Relaxed structures: Y2Zn2In

In Y2Zn2In, one Y atom in 12 was replaced by Sc, La or Lu. All runs used one cell of 30 atoms, in which the atoms and the lattice relaxed.

Y2Zn2In (P4/mbm), relaxed in r2SCAN+D3(BJ):
{"group": "P4/mbm", "cell": {"a": 7.163, "c": 4.339}, "sites": [["In", "2b", 0, 0, 0.5], ["Y", "4g", 0.1727, 0.6727, 0], ["Zn", "4h", 0.123, 0.377, 0.5]]}

Y2Zn2In (P4/mbm), relaxed in HSE03:
{"group": "P4/mbm", "cell": {"a": 7.25, "c": 4.401}, "sites": [["In", "2b", 0, 0, 0.5], ["Y", "4g", 0.1722, 0.6722, 0], ["Zn", "4h", 0.1237, 0.3763, 0.5]]}

Sc substituting for Y in Y2Zn2In (P4/mbm), 1 in 12, relaxed in r2SCAN:
{"group": "Amm2", "cell": {"a": 13.033, "b": 10.187, "c": 10.129}, "sites": [["In", "4e", 0.5, 0.2497, 0.25], ["In", "8f", 0.1639, 0.2496, 0.7502], ["Sc", "2a", 0, 0, 0.6693], ["Y", "2a", 0, 0, 0.3293], ["Y", "4c", 0.3317, 0, 0.328], ["Y", "4c", 0.333, 0, 0.6731], ["Y", "4d", 0, 0.1732, 0.9987], ["Y", "8f", 0.3315, 0.1727, 0.9997], ["Zn", "2b", 0.5, 0, 0.1235], ["Zn", "2b", 0.5, 0, 0.8778], ["Zn", "4c", 0.1617, 0, 0.8717], ["Zn", "4c", 0.1659, 0, 0.121], ["Zn", "4e", 0.5, 0.1231, 0.4998], ["Zn", "8f", 0.1638, 0.1217, 0.504]]}

Sc substituting for Y in Y2Zn2In (P4/mbm), 1 in 12, relaxed in PBEsol:
{"group": "Amm2", "cell": {"a": 12.832, "b": 10.1, "c": 10.038}, "sites": [["In", "4e", 0.5, 0.2497, 0.2499], ["In", "8f", 0.1638, 0.2498, 0.7503], ["Sc", "2a", 0, 0, 0.6694], ["Y", "2a", 0, 0, 0.3291], ["Y", "4c", 0.3318, 0, 0.328], ["Y", "4c", 0.3328, 0, 0.6731], ["Y", "4d", 0, 0.1731, 0.9991], ["Y", "8f", 0.3315, 0.1727, 0.9995], ["Zn", "2b", 0.5, 0, 0.1239], ["Zn", "2b", 0.5, 0, 0.8771], ["Zn", "4c", 0.1613, 0, 0.8713], ["Zn", "4c", 0.1661, 0, 0.1216], ["Zn", "4e", 0.5, 0.1236, 0.5], ["Zn", "8f", 0.1637, 0.1222, 0.5038]]}

Sc substituting for Y in Y2Zn2In (P4/mbm), 1 in 12, relaxed in r2SCAN+D3(BJ):
{"group": "Amm2", "cell": {"a": 12.943, "b": 10.128, "c": 10.069}, "sites": [["In", "4e", 0.5, 0.2497, 0.25], ["In", "8f", 0.1637, 0.2497, 0.7502], ["Sc", "2a", 0, 0, 0.6694], ["Y", "2a", 0, 0, 0.3292], ["Y", "4c", 0.3317, 0, 0.3279], ["Y", "4c", 0.3329, 0, 0.6731], ["Y", "4d", 0, 0.1732, 0.9988], ["Y", "8f", 0.3315, 0.1728, 0.9996], ["Zn", "2b", 0.5, 0, 0.1236], ["Zn", "2b", 0.5, 0, 0.8775], ["Zn", "4c", 0.1616, 0, 0.8715], ["Zn", "4c", 0.1659, 0, 0.1212], ["Zn", "4e", 0.5, 0.1233, 0.4999], ["Zn", "8f", 0.1638, 0.1219, 0.504]]}

Sc substituting for Y in Y2Zn2In (P4/mbm), 1 in 12, relaxed in HSE06:
{"group": "Amm2", "cell": {"a": 13.13, "b": 10.242, "c": 10.182}, "sites": [["In", "4e", 0.5, 0.2497, 0.25], ["In", "8f", 0.1639, 0.25, 0.2503], ["Sc", "2a", 0, 0, 0.6682], ["Y", "2a", 0, 0, 0.3299], ["Y", "4c", 0.3319, 0, 0.3285], ["Y", "4c", 0.3331, 0, 0.6725], ["Y", "4d", 0, 0.1727, 0.9985], ["Y", "8f", 0.3315, 0.1723, 0.9998], ["Zn", "2b", 0.5, 0, 0.1244], ["Zn", "2b", 0.5, 0, 0.8769], ["Zn", "4c", 0.1618, 0, 0.8708], ["Zn", "4c", 0.166, 0, 0.1218], ["Zn", "4e", 0.5, 0.1239, 0.4999], ["Zn", "8f", 0.1639, 0.1225, 0.504]]}

Sc substituting for Y in Y2Zn2In (P4/mbm), 1 in 12, relaxed in HSE03:
{"group": "Amm2", "cell": {"a": 13.132, "b": 10.252, "c": 10.191}, "sites": [["In", "4e", 0.5, 0.2497, 0.25], ["In", "8f", 0.1639, 0.25, 0.2503], ["Sc", "2a", 0, 0, 0.6684], ["Y", "2a", 0, 0, 0.3297], ["Y", "4c", 0.3319, 0, 0.3284], ["Y", "4c", 0.3331, 0, 0.6727], ["Y", "4d", 0, 0.1728, 0.9985], ["Y", "8f", 0.3315, 0.1723, 0.9998], ["Zn", "2b", 0.5, 0, 0.1243], ["Zn", "2b", 0.5, 0, 0.8769], ["Zn", "4c", 0.1617, 0, 0.8708], ["Zn", "4c", 0.166, 0, 0.1218], ["Zn", "4e", 0.5, 0.1239, 0.4999], ["Zn", "8f", 0.1639, 0.1225, 0.5039]]}

La substituting for Y in Y2Zn2In (P4/mbm), 1 in 12, relaxed in r2SCAN:
{"group": "Amm2", "cell": {"a": 13.223, "b": 10.207, "c": 10.2}, "sites": [["In", "4e", 0.5, 0.2499, 0.7498], ["In", "8f", 0.1703, 0.2486, 0.2497], ["La", "2a", 0, 0, 0.6759], ["Y", "2a", 0, 0, 0.3281], ["Y", "4c", 0.3343, 0, 0.3261], ["Y", "4c", 0.3349, 0, 0.6721], ["Y", "4d", 0, 0.1728, 0.0009], ["Y", "8f", 0.3353, 0.1728, 0.0005], ["Zn", "2b", 0.5, 0, 0.1228], ["Zn", "2b", 0.5, 0, 0.8769], ["Zn", "4c", 0.1657, 0, 0.1242], ["Zn", "4c", 0.1729, 0, 0.8811], ["Zn", "4e", 0.5, 0.1227, 0.499], ["Zn", "8f", 0.1706, 0.1242, 0.4973]]}

La substituting for Y in Y2Zn2In (P4/mbm), 1 in 12, relaxed in PBEsol:
{"group": "Amm2", "cell": {"a": 13.037, "b": 10.108, "c": 10.075}, "sites": [["In", "4e", 0.5, 0.2499, 0.7499], ["In", "8f", 0.1696, 0.2488, 0.2496], ["La", "2a", 0, 0, 0.6755], ["Y", "2a", 0, 0, 0.3286], ["Y", "4c", 0.334, 0, 0.3261], ["Y", "4c", 0.3348, 0, 0.6721], ["Y", "4d", 0, 0.1728, 0.9998], ["Y", "8f", 0.3349, 0.1727, 0.0008], ["Zn", "2b", 0.5, 0, 0.1238], ["Zn", "2b", 0.5, 0, 0.8765], ["Zn", "4c", 0.1653, 0, 0.1247], ["Zn", "4c", 0.1729, 0, 0.8797], ["Zn", "4e", 0.5, 0.1234, 0.499], ["Zn", "8f", 0.1709, 0.125, 0.4977]]}

La substituting for Y in Y2Zn2In (P4/mbm), 1 in 12, relaxed in r2SCAN+D3(BJ):
{"group": "Amm2", "cell": {"a": 13.146, "b": 10.143, "c": 10.128}, "sites": [["In", "4e", 0.5, 0.2499, 0.7498], ["In", "8f", 0.1702, 0.2486, 0.2496], ["La", "2a", 0, 0, 0.6759], ["Y", "2a", 0, 0, 0.3284], ["Y", "4c", 0.3343, 0, 0.326], ["Y", "4c", 0.3349, 0, 0.6721], ["Y", "4d", 0, 0.1729, 0.0006], ["Y", "8f", 0.3352, 0.1728, 0.0006], ["Zn", "2b", 0.5, 0, 0.1232], ["Zn", "2b", 0.5, 0, 0.8766], ["Zn", "4c", 0.1656, 0, 0.1244], ["Zn", "4c", 0.1729, 0, 0.8806], ["Zn", "4e", 0.5, 0.123, 0.499], ["Zn", "8f", 0.1707, 0.1245, 0.4974]]}

La substituting for Y in Y2Zn2In (P4/mbm), 1 in 12, relaxed in HSE06:
{"group": "Amm2", "cell": {"a": 13.308, "b": 10.26, "c": 10.273}, "sites": [["In", "4e", 0.5, 0.2499, 0.2497], ["In", "8f", 0.1705, 0.2492, 0.2497], ["La", "2a", 0, 0, 0.6759], ["Y", "2a", 0, 0, 0.3284], ["Y", "4c", 0.3339, 0, 0.3266], ["Y", "4c", 0.3352, 0, 0.6713], ["Y", "4d", 0, 0.1723, 0.0018], ["Y", "8f", 0.3353, 0.1723, 0.0003], ["Zn", "2b", 0.5, 0, 0.1237], ["Zn", "2b", 0.5, 0, 0.8762], ["Zn", "4c", 0.1655, 0, 0.1248], ["Zn", "4c", 0.1731, 0, 0.8802], ["Zn", "4e", 0.5, 0.1236, 0.4985], ["Zn", "8f", 0.1701, 0.1249, 0.4976]]}

La substituting for Y in Y2Zn2In (P4/mbm), 1 in 12, relaxed in HSE03:
{"group": "Amm2", "cell": {"a": 13.313, "b": 10.269, "c": 10.279}, "sites": [["In", "4e", 0.5, 0.25, 0.2497], ["In", "8f", 0.1704, 0.2491, 0.2497], ["La", "2a", 0, 0, 0.6759], ["Y", "2a", 0, 0, 0.3283], ["Y", "4c", 0.3339, 0, 0.3265], ["Y", "4c", 0.3351, 0, 0.6715], ["Y", "4d", 0, 0.1724, 0.0014], ["Y", "8f", 0.3353, 0.1724, 0.0004], ["Zn", "2b", 0.5, 0, 0.1237], ["Zn", "2b", 0.5, 0, 0.8762], ["Zn", "4c", 0.1655, 0, 0.1248], ["Zn", "4c", 0.1731, 0, 0.8802], ["Zn", "4e", 0.5, 0.1235, 0.4986], ["Zn", "8f", 0.1702, 0.125, 0.4976]]}

Lu substituting for Y in Y2Zn2In (P4/mbm), 1 in 12, relaxed in r2SCAN:
{"group": "Amm2", "cell": {"a": 13.073, "b": 10.191, "c": 10.156}, "sites": [["In", "4e", 0.5, 0.2498, 0.25], ["In", "8f", 0.1654, 0.25, 0.2501], ["Lu", "2a", 0, 0, 0.671], ["Y", "2a", 0, 0, 0.3282], ["Y", "4c", 0.3327, 0, 0.3277], ["Y", "4c", 0.3333, 0, 0.6729], ["Y", "4d", 0, 0.1729, 0.9992], ["Y", "8f", 0.3325, 0.1726, 0.9999], ["Zn", "2b", 0.5, 0, 0.1232], ["Zn", "2b", 0.5, 0, 0.8775], ["Zn", "4c", 0.1645, 0, 0.8748], ["Zn", "4c", 0.1664, 0, 0.1221], ["Zn", "4e", 0.5, 0.123, 0.5], ["Zn", "8f", 0.1654, 0.1224, 0.5017]]}

Lu substituting for Y in Y2Zn2In (P4/mbm), 1 in 12, relaxed in PBEsol:
{"group": "Amm2", "cell": {"a": 12.883, "b": 10.098, "c": 10.062}, "sites": [["In", "4e", 0.5, 0.2499, 0.25], ["In", "8f", 0.1657, 0.2499, 0.2501], ["Lu", "2a", 0, 0, 0.6711], ["Y", "2a", 0, 0, 0.3281], ["Y", "4c", 0.3328, 0, 0.3277], ["Y", "4c", 0.3332, 0, 0.6729], ["Y", "4d", 0, 0.1729, 0.9994], ["Y", "8f", 0.3324, 0.1727, 0.9998], ["Zn", "2b", 0.5, 0, 0.1236], ["Zn", "2b", 0.5, 0, 0.8768], ["Zn", "4c", 0.1643, 0, 0.8744], ["Zn", "4c", 0.1664, 0, 0.1227], ["Zn", "4e", 0.5, 0.1236, 0.5001], ["Zn", "8f", 0.1654, 0.123, 0.5015]]}

Lu substituting for Y in Y2Zn2In (P4/mbm), 1 in 12, relaxed in r2SCAN+D3(BJ):
{"group": "Amm2", "cell": {"a": 12.989, "b": 10.129, "c": 10.095}, "sites": [["In", "4e", 0.5, 0.2499, 0.25], ["In", "8f", 0.1655, 0.25, 0.2501], ["Lu", "2a", 0, 0, 0.6712], ["Y", "2a", 0, 0, 0.3281], ["Y", "4c", 0.3327, 0, 0.3276], ["Y", "4c", 0.3332, 0, 0.6729], ["Y", "4d", 0, 0.1729, 0.9993], ["Y", "8f", 0.3324, 0.1727, 0.9999], ["Zn", "2b", 0.5, 0, 0.1233], ["Zn", "2b", 0.5, 0, 0.8772], ["Zn", "4c", 0.1644, 0, 0.8746], ["Zn", "4c", 0.1663, 0, 0.1222], ["Zn", "4e", 0.5, 0.1232, 0.5], ["Zn", "8f", 0.1653, 0.1226, 0.5017]]}

Lu substituting for Y in Y2Zn2In (P4/mbm), 1 in 12, relaxed in HSE06:
{"group": "Amm2", "cell": {"a": 13.175, "b": 10.248, "c": 10.216}, "sites": [["In", "4e", 0.5, 0.2499, 0.25], ["In", "8f", 0.1659, 0.2498, 0.2501], ["Lu", "2a", 0, 0, 0.6707], ["Y", "2a", 0, 0, 0.3285], ["Y", "4c", 0.333, 0, 0.3282], ["Y", "4c", 0.3333, 0, 0.6723], ["Y", "4d", 0, 0.1723, 0.9992], ["Y", "8f", 0.3327, 0.1721, 0], ["Zn", "2b", 0.5, 0, 0.124], ["Zn", "2b", 0.5, 0, 0.8766], ["Zn", "4c", 0.1651, 0, 0.8746], ["Zn", "4c", 0.1664, 0, 0.1231], ["Zn", "4e", 0.5, 0.1238, 0.5001], ["Zn", "8f", 0.1658, 0.1234, 0.5012]]}

Lu substituting for Y in Y2Zn2In (P4/mbm), 1 in 12, relaxed in HSE03:
{"group": "Amm2", "cell": {"a": 13.18, "b": 10.257, "c": 10.225}, "sites": [["In", "4e", 0.5, 0.2499, 0.25], ["In", "8f", 0.1659, 0.2498, 0.2501], ["Lu", "2a", 0, 0, 0.6708], ["Y", "2a", 0, 0, 0.3284], ["Y", "4c", 0.333, 0, 0.3281], ["Y", "4c", 0.3334, 0, 0.6724], ["Y", "4d", 0, 0.1725, 0.9992], ["Y", "8f", 0.3327, 0.1722, 0], ["Zn", "2b", 0.5, 0, 0.1239], ["Zn", "2b", 0.5, 0, 0.8766], ["Zn", "4c", 0.165, 0, 0.8746], ["Zn", "4c", 0.1664, 0, 0.1231], ["Zn", "4e", 0.5, 0.1238, 0.5001], ["Zn", "8f", 0.1659, 0.1234, 0.5012]]}
